Relaxed structures: GeSiO4

In GeSiO4, a fraction x of the Ge atoms was replaced by C. Every composition used one cell of 12 atoms with 2 of these sites, and the atoms and the lattice relaxed.

CSiO4 (P321), unstable to distortion according to a learned potential, relaxed in PBE (VASP):
{"group": "P321", "cell": {"a": 4.47, "c": 8.05}, "sites": [["C", "2d", "1/3", "2/3", 0.0551], ["O", "2d", "1/3", "2/3", 0.2225], ["O", "3e", 0, 0.3852, 0], ["O", "3f", 0, 0.6628, 0.5], ["Si", "2d", "1/3", "2/3", 0.4221]]}
